Relaxed structures: LaScSb

In LaScSb, every Sb atom was replaced by P or Ge. Each began in the structure of LaScSb, and the atoms and the lattice relaxed within its symmetry.

LaScGe (I4/mmm), relaxed in PBEsol:
{"group": "I4/mmm", "cell": {"a": 4.306, "c": 16.041}, "sites": [["Ge", "4e", 0, 0, 0.381], ["La", "4e", 0, 0, 0.1774], ["Sc", "4c", 0, 0.5, 0]]}

LaScGe (I4/mmm), held on the lattice of LaScSb, relaxed in PBEsol:
{"group": "I4/mmm", "cell": {"a": 4.482, "c": 16.508}, "sites": [["Ge", "4e", 0, 0, 0.3823], ["La", "4e", 0, 0, 0.1733], ["Sc", "4c", 0, 0.5, 0]]}
